Relaxed structures: GaAlO3

The amount of Si in GaAlO3 was varied, by putting it in place of one Ga atom in cells of 30 and 20 atoms. In each cell the atoms and the lattice relaxed.

Si substituting for Ga in GaAlO3 (C2/m), 16.7% Si, relaxed in PBEsol (VASP):
30
Lattice="-1.3827 2.9567 5.5614 -4.6633 1.4848 -5.5431 -6.0467 -4.4426 0.0255" pbc="T T T"
Al -9.212 -1.48 -3.787
O -7.28 -1.466 -3.288
O -3.286 1.497 -2.463
O -9.329 0.002 -2.407
Al -7.53 -3.01 -1.737
Al -7.526 0.032 -1.73
O -5.707 0.028 -1.445
O -5.725 2.942 -1.404
Ga -4.694 -1.472 -1.104
Ga -10.717 -0.019 -1.109
Ga -4.623 1.49 -1.109
O -7.834 -1.48 -0.706
O -1.843 -0.01 -0.628
O -7.843 1.482 -0.444
O -4.276 -1.446 0.687
O -10.31 -0.032 0.687
O -4.194 1.473 0.692
Ga -7.46 -1.486 1.121
Ga -1.406 0.004 1.168
Si -7.4 1.482 1.158
O -6.47 0.134 1.427
O -6.463 2.821 1.448
O -6.384 -2.955 1.484
Al -4.55 0.015 1.812
Al -4.537 2.945 1.791
O -8.775 -1.489 2.49
O -2.736 0.001 2.537
O -4.7 1.462 3.159
Al -2.876 1.492 3.818
O -7.089 -0.015 4.099

Si substituting for Ga in GaAlO3 (C2/m), 25% Si, relaxed in PBEsol (VASP):
20
Lattice="-0.0064 -5.9447 0.0123 6.0346 1.4928 -0.0394 -1.3966 -2.9854 5.5855" pbc="T T T"
O 1.709 -2.959 0.669
O 1.853 -0.022 0.651
Si 4.686 -4.444 1.13
Ga 4.571 -1.474 1.081
O 5.637 -3.114 1.395
O 5.624 0.162 1.407
Al 1.494 -4.475 1.751
Al 1.476 -1.472 1.789
O 3.416 -4.427 2.238
O 3.256 -1.492 2.563
O 1.358 -5.928 3.143
O 1.338 -3.001 3.106
Al 3.161 -5.994 3.832
Al 3.164 -2.966 3.778
O 4.989 -5.968 4.094
O 4.975 -2.965 4.083
Ga -0.034 -5.949 4.443
Ga 0.009 -2.999 4.448
O 2.857 -4.464 4.794
O 2.845 -7.438 5.109
